Relaxed structures: Fe5CoGa2

A uniaxial stress strained Fe5CoGa2 along [100]. Positive strain is tensile. Indices refer to the conventional cell of the ordered crystal (Pbam). On the cubic axes of the simpler crystal in which Fe and Co aren't told apart, [100] is of the type <110>. The atoms and the rest of the lattice relaxed, so that the only stress is the imposed one.

Fe5CoGa2 (Pbam), -0.5% uniaxial strain along [100], spin-polarized, relaxed in PBEsol (VASP):
{"group": "Pbam", "cell": {"a": 5.068, "b": 10.168, "c": 3.592}, "sites": [["Co", "2c", 0, 0.5, 0], ["Fe", "2a", 0, 0, 0], ["Fe", "4g", 0.0172, 0.2523, 0], ["Fe", "4h", 0.237, 0.874, 0.5], ["Ga", "4h", 0.2373, 0.6233, 0.5]]}

Fe5CoGa2 (Pbam), -1% uniaxial strain along [100], spin-polarized, relaxed in PBEsol (VASP):
{"group": "Pbam", "cell": {"a": 5.043, "b": 10.15, "c": 3.611}, "sites": [["Co", "2c", 0, 0.5, 0], ["Fe", "2a", 0, 0, 0], ["Fe", "4g", 0.0193, 0.2525, 0], ["Fe", "4h", 0.2355, 0.8739, 0.5], ["Ga", "4h", 0.236, 0.6232, 0.5]]}

Fe5CoGa2 (Pbam), -1.5% uniaxial strain along [100], spin-polarized, relaxed in PBEsol (VASP):
{"group": "Pbam", "cell": {"a": 5.017, "b": 10.135, "c": 3.629}, "sites": [["Co", "2c", 0, 0.5, 0], ["Fe", "2a", 0, 0, 0], ["Fe", "4g", 0.0214, 0.2526, 0], ["Fe", "4h", 0.234, 0.8738, 0.5], ["Ga", "4h", 0.2347, 0.6231, 0.5]]}

Fe5CoGa2 (Pbam), -1.5% uniaxial strain along [100], other dimensions held, spin-polarized, relaxed in PBEsol (VASP):
{"group": "Pbam", "cell": {"a": 5.017, "b": 10.186, "c": 3.572}, "sites": [["Co", "2c", 0, 0.5, 0], ["Fe", "2a", 0, 0, 0], ["Fe", "4g", 0.0164, 0.2522, 0], ["Fe", "4h", 0.2377, 0.8741, 0.5], ["Ga", "4h", 0.2379, 0.6233, 0.5]]}
